Relaxed structures: Mo3Ir

In Mo3Ir, every Ir atom was replaced by Co or Pt. Each began in the structure of Mo3Ir, and the atoms and the lattice relaxed within its symmetry.

Mo3Co (Pm-3n), held on the lattice of Mo3Ir, spin-polarized, relaxed in PBEsol (Quantum ESPRESSO):
{"group": "Pm-3n", "cell": {"a": 4.937}, "sites": [["Co", "2a", 0, 0, 0], ["Mo", "6c", 0, 0.5, 0.25]]}
